Monoclinic Mg6ZnHgSe6Te2 from first principles

This crystal was built from Cd3ZnSe3Te (Pm; itself made from CdSe by substitution) by replacing Cd by Mg, then replacing 50% of the Zn by Hg in an ordered pattern.

Method
Our DFT code relaxed the cell in HSE06, with our DFT code's soft PAW datasets, plane waves to 420 eV, Gaussian smearing of 0.02 eV. A copy was also relaxed with r2SCAN (our DFT code).

Computing times, on virtual CPUs of a shared AMD EPYC server
Method | k-points | One run
HSE06 (our DFT code) | 4×4×4 | 1.7 min on 8 CPUs
HSE06 (VASP) | 2×2×2 | not given
r2SCAN (our DFT code) | 4×4×4 | 1.8 min on 2 CPUs
r2SCAN+D3(BJ) (VASP) | 4×4×4 | not given
SCAN+rVV10 (VASP) | 4×4×4 | not given
DSH (our DFT code) | 2×2×2 | 59 s on 2 CPUs
One run is the wall time to compute the 16-atom cell from scratch, at fixed geometry with those k-points, plus any analysis of its bands, orbitals and charges, which differs between methods. One run of DSH (our DFT code) leaves out the run for its permittivity. Semilocal runs correct the energies, forces and stresses of HSE06 (VASP) for a coarse k-mesh, and a single run's time leaves them out.

Spin-orbit coupling is left out of the properties listed below, though the crystal holds Hg and Te.

Properties
Method | Band gap (eV) | Formation energy (eV/atom) | Volume per atom (Å³) | Harmonic-mean electron mass (m_e)
HSE06 | 2.22 | −1.130 | 27.91 | n/a
r2SCAN | 1.84 | −1.150 | 27.82 | 0.204

In HSE06 the gap is direct in this ordered cell; the valence edge is mainly Te p. Local-orbital LDA in the program GPAW disagrees on the band gap, giving 1.17 eV. Local-orbital PBEsol in the program CP2K has no result, as it failed a test of convergence.

Stability
At 0 K, the machine-learned potential PET-OMAD-S finds no imaginary vibration at the zone centre.

Structure
The crystal is monoclinic (Cm). Its primitive cell in POSCAR format:
Mg6ZnHgSe6Te2
1.0
-6.9685 -4.3151 0.0043
6.9685 -4.3151 -0.0043
-0.0044 -4.3151 7.4256
Hg Zn Se Mg Te
1 1 6 6 2
Direct
0.17 0.1708 0.6592
0.6697 0.6803 0.6499
0.4041 0.2748 0.3211
0.8884 0.7748 0.3368
0.4709 0.8529 0.172
0.9751 0.3571 0.172
0.4861 0.8538 0.6601
0.9768 0.3631 0.6601
0.5848 0.0841 0.3311
0.078 0.5889 0.3331
0.1521 0.1641 0.186
0.65 0.6619 0.186
0.0994 0.5697 0.8319
0.5984 0.0687 0.8319
0.8832 0.7561 0.8344
0.4095 0.2824 0.8344